Relaxed structures: Cu3SbS4

In Cu3SbS4, one Sb atom in 4 was replaced by Si, P or W. All runs used one cell of 32 atoms, in which the atoms and the lattice relaxed.

Si substituting for Sb in Cu3SbS4 (Pmn21), 1 in 4, relaxed in r2SCAN:
32
Lattice="0 6.4806 6.2151 0 -6.4908 6.2257 7.4647 -0.0051 6.2204" pbc="T T T"
S 0 -0.955 2.371
Si 0 1.077 3.099
S 0 1.082 5.268
S 1.783 -2.257 5.397
S 3.753 1.186 5.398
S 0 -5.408 5.517
Sb 3.732 -1.083 6.232
Cu 0 -1.047 6.159
Cu 1.829 2.131 6.181
Cu 1.831 -4.354 6.311
Cu 0 5.431 6.304
S 0 -1.164 8.436
S 1.959 2.242 8.464
S 1.764 -4.391 8.598
S 5.701 2.094 8.592
S 3.692 -1.116 8.657
S 3.772 5.37 8.652
Sb 0 1.09 9.307
Cu 3.757 1.07 9.348
Cu 5.651 4.271 9.348
Cu 1.859 4.372 9.347
Cu 3.707 -5.415 9.353
Cu 1.814 -2.215 9.353
Cu 5.605 -2.114 9.352
S 5.682 -2.262 11.618
S 1.755 -2.222 11.624
S 3.712 1.181 11.618
S 5.71 4.264 11.618
Cu 5.636 2.126 12.401
Cu 5.634 -4.359 12.531
Sb 3.733 -1.089 12.452
S 5.505 2.237 14.685

Si substituting for Sb in Cu3SbS4 (Pmn21), 1 in 4, relaxed in PBEsol:
32
Lattice="0 6.4239 6.1657 0 -6.4347 6.177 7.4084 -0.0054 6.1714" pbc="T T T"
S 0 -0.975 2.347
Si 0 1.065 3.073
S 1.742 -2.253 5.344
S 0 1.07 5.251
S 3.725 1.211 5.343
S 0 -5.366 5.509
Cu 0 -1.037 6.112
Cu 1.816 2.109 6.133
Sb 3.702 -1.071 6.182
Cu 1.82 -4.318 6.261
Cu 0 5.379 6.255
S 0 -1.184 8.359
S 1.968 2.236 8.384
S 1.772 -4.344 8.524
S 5.637 2.085 8.519
S 3.663 -1.102 8.624
S 3.745 5.327 8.618
Sb 0 1.079 9.236
Cu 3.688 -5.366 9.276
Cu 1.8 -2.192 9.279
Cu 5.561 -2.1 9.276
Cu 3.72 1.064 9.27
Cu 5.608 4.237 9.273
Cu 1.847 4.329 9.271
S 5.666 -2.258 11.515
S 1.717 -2.216 11.523
S 3.683 1.206 11.514
S 5.692 4.213 11.517
Cu 5.592 2.104 12.304
Cu 5.588 -4.323 12.432
Sb 3.707 -1.076 12.354
S 5.44 2.231 14.556

Si substituting for Sb in Cu3SbS4 (Pmn21), 1 in 4, relaxed in HSE06:
32
Lattice="0 6.5309 6.2453 0 -6.5416 6.2564 7.5143 -0.0053 6.2508" pbc="T T T"
S 0 -0.923 2.385
Si 0 1.097 3.115
S 0 1.113 5.272
S 1.836 -2.247 5.448
S 3.773 1.13 5.442
S 0 -5.423 5.486
Cu 0 -1.011 6.188
Cu 1.834 2.132 6.221
Sb 3.759 -1.102 6.256
Cu 0 5.501 6.329
Cu 1.855 -4.394 6.35
S 0 -1.12 8.504
S 1.933 2.233 8.541
S 3.725 -1.144 8.636
S 5.758 2.106 8.644
S 3.789 5.392 8.63
S 1.757 -4.43 8.65
Sb 0 1.102 9.35
Cu 3.711 -5.483 9.386
Cu 1.831 -2.235 9.392
Cu 5.667 -2.116 9.39
Cu 3.803 1.053 9.38
Cu 5.683 4.301 9.386
Cu 1.847 4.421 9.384
S 5.678 -2.252 11.699
S 1.811 -2.223 11.704
S 3.741 1.125 11.693
S 5.704 4.313 11.698
Sb 3.755 -1.107 12.507
Cu 5.68 2.126 12.471
Cu 5.659 -4.399 12.601
S 5.581 2.228 14.792

P substituting for Sb in Cu3SbS4 (Pmn21), 1 in 4, relaxed in r2SCAN:
32
Lattice="0 6.4809 6.2056 0 -6.4857 6.2105 7.4672 -0.0024 6.208" pbc="T T T"
S 0 -0.903 2.388
P 0 1.081 3.089
S 0 1.087 5.205
S 1.784 -2.262 5.394
S 3.759 1.179 5.396
S 0 -5.39 5.492
Cu 0 -1.035 6.124
Sb 3.73 -1.088 6.21
Cu 1.83 2.13 6.156
Cu 1.826 -4.359 6.318
Cu 0 5.46 6.307
S 0 -1.143 8.398
S 1.949 2.255 8.437
S 1.733 -4.404 8.601
S 3.685 -1.125 8.628
S 5.735 2.079 8.599
S 3.782 5.358 8.625
Cu 3.726 -5.42 9.328
Cu 1.8 -2.209 9.344
Cu 5.603 -2.11 9.337
Sb 0 1.092 9.287
Cu 3.741 1.063 9.325
Cu 5.667 4.274 9.341
Cu 1.864 4.373 9.335
S 5.683 -2.264 11.602
S 1.746 -2.205 11.614
S 3.708 1.177 11.604
S 5.721 4.279 11.611
Sb 3.737 -1.09 12.418
Cu 5.638 2.128 12.364
Cu 5.641 -4.362 12.526
S 5.519 2.253 14.645

P substituting for Sb in Cu3SbS4 (Pmn21), 1 in 4, relaxed in PBEsol:
32
Lattice="0 6.424 6.1551 0 -6.4273 6.1586 7.4111 -0.0017 6.1568" pbc="T T T"
S 0 -0.927 2.365
P 0 1.07 3.064
S 0 1.077 5.194
S 1.741 -2.258 5.339
S 3.733 1.205 5.339
S 0 -5.344 5.481
Cu 0 -1.02 6.072
Cu 1.815 2.106 6.103
Sb 3.699 -1.075 6.156
Cu 1.817 -4.323 6.268
Cu 0 5.409 6.26
S 0 -1.164 8.318
S 1.958 2.25 8.355
S 1.745 -4.355 8.526
S 5.666 2.071 8.524
S 3.655 -1.111 8.59
S 3.756 5.314 8.588
Cu 3.702 -5.365 9.244
Sb 0 1.081 9.211
Cu 3.709 1.06 9.242
Cu 1.786 -2.188 9.264
Cu 5.564 -2.09 9.255
Cu 5.625 4.238 9.262
Cu 1.847 4.336 9.254
S 5.67 -2.259 11.496
S 1.706 -2.196 11.51
S 3.678 1.204 11.496
S 5.705 4.229 11.509
Sb 3.712 -1.077 12.313
Cu 5.596 2.104 12.26
Cu 5.594 -4.325 12.425
S 5.453 2.248 14.512

P substituting for Sb in Cu3SbS4 (Pmn21), 1 in 4, relaxed in HSE06:
32
Lattice="0 6.534 6.2388 0 -6.5399 6.2449 7.5283 -0.0029 6.2419" pbc="T T T"
S 0 -0.856 2.406
P 0 1.103 3.104
S 0 1.118 5.195
S 1.844 -2.255 5.449
S 3.786 1.122 5.445
S 0 -5.404 5.46
Cu 0 -1.01 6.148
Sb 3.764 -1.108 6.241
Cu 1.846 2.137 6.196
Cu 0 5.54 6.321
Cu 1.851 -4.404 6.353
S 0 -1.096 8.464
S 1.922 2.249 8.516
S 3.721 -1.161 8.615
S 3.807 5.376 8.612
S 1.712 -4.454 8.665
S 5.817 2.083 8.662
Sb 0 1.107 9.33
Cu 3.751 -5.506 9.375
Cu 1.812 -2.219 9.394
Cu 5.666 -2.113 9.388
Cu 3.777 1.031 9.372
Cu 5.717 4.318 9.391
Cu 1.862 4.424 9.385
S 5.685 -2.258 11.691
S 1.804 -2.205 11.701
S 3.743 1.119 11.687
S 5.724 4.332 11.698
Cu 5.682 2.134 12.438
Sb 3.765 -1.111 12.482
Cu 5.678 -4.407 12.595
S 5.606 2.246 14.758

W substituting for Sb in Cu3SbS4 (Pmn21), 1 in 4, relaxed in r2SCAN:
32
Lattice="0 6.5168 6.2659 0 -6.4964 6.2447 7.5409 0.0102 6.2553" pbc="T T T"
S 0 -1.003 2.37
W 0 1.123 3.079
S 0 1.1 5.318
S 1.729 -2.224 5.405
S 3.77 1.216 5.426
S 0 -5.409 5.614
Sb 3.766 -1.106 6.231
Cu 1.893 -4.321 6.29
Cu 0 -1.026 6.258
Cu 1.863 2.142 6.25
Cu 0 5.43 6.337
S 0 -1.149 8.511
S 1.948 2.254 8.515
S 1.873 -4.341 8.604
S 5.668 2.166 8.615
S 3.761 -1.086 8.71
S 3.78 5.42 8.721
Cu 3.806 -5.413 9.392
Cu 1.876 -2.151 9.409
Cu 5.645 -2.15 9.395
Sb 0 1.097 9.429
Cu 3.735 1.094 9.403
Cu 1.896 4.356 9.405
Cu 5.665 4.356 9.42
S 1.729 -2.227 11.68
S 5.811 -2.214 11.66
S 3.77 1.226 11.682
S 5.812 4.28 11.691
Cu 5.648 -4.311 12.545
Sb 3.775 -1.096 12.487
Cu 5.678 2.152 12.506
S 5.593 2.264 14.77

W substituting for Sb in Cu3SbS4 (Pmn21), 1 in 4, relaxed in PBEsol:
32
Lattice="0 6.4515 6.2138 0 -6.4364 6.1981 7.4723 0.0076 6.206" pbc="T T T"
S 0 -1.018 2.359
W 0 1.115 3.041
S 1.691 -2.219 5.349
S 0 1.087 5.28
S 3.739 1.226 5.369
S 0 -5.357 5.633
Sb 3.729 -1.1 6.18
Cu 0 -1.006 6.206
Cu 1.845 2.111 6.193
Cu 1.882 -4.28 6.255
Cu 0 5.378 6.3
S 0 -1.17 8.429
S 1.951 2.24 8.427
S 1.884 -4.295 8.54
S 5.588 2.149 8.548
S 3.723 -1.078 8.666
S 3.749 5.366 8.674
Cu 3.782 -5.362 9.315
Cu 1.851 -2.131 9.335
Cu 5.595 -2.135 9.315
Cu 3.69 1.082 9.323
Cu 1.877 4.309 9.323
Cu 5.621 4.313 9.343
Sb 0 1.081 9.372
S 1.691 -2.222 11.582
S 5.781 -2.212 11.555
S 3.733 1.234 11.575
S 5.781 4.222 11.59
Sb 3.743 -1.092 12.386
Cu 5.627 2.119 12.399
Cu 5.591 -4.272 12.461
S 5.522 2.248 14.633

W substituting for Sb in Cu3SbS4 (Pmn21), 1 in 4, relaxed in HSE06:
32
Lattice="0 6.5711 6.2861 0 -6.5675 6.2824 7.5923 0.0018 6.2843" pbc="T T T"
S 0 -0.972 2.361
W 0 1.132 3.095
S 0 1.137 5.322
S 0 -5.449 5.545
S 1.802 -2.215 5.474
S 3.786 1.153 5.47
Cu 1.914 -4.374 6.299
Sb 3.798 -1.116 6.261
Cu 0 -1.013 6.294
Cu 1.877 2.153 6.309
Cu 0 5.49 6.31
S 0 -1.118 8.592
S 1.933 2.233 8.608
S 1.854 -4.408 8.654
S 3.8 -1.136 8.675
S 5.738 2.161 8.656
S 3.792 5.433 8.677
Cu 3.809 -5.521 9.44
Cu 3.784 1.048 9.441
Sb 0 1.103 9.446
Cu 1.898 -2.172 9.454
Cu 5.696 -2.175 9.453
Cu 1.896 4.395 9.455
Cu 5.694 4.397 9.455
S 1.812 -2.25 11.762
S 5.79 -2.213 11.758
S 3.806 1.155 11.754
S 5.78 4.319 11.764
Sb 3.794 -1.115 12.545
Cu 5.679 -4.372 12.583
Cu 5.715 2.155 12.594
S 5.66 2.235 14.893
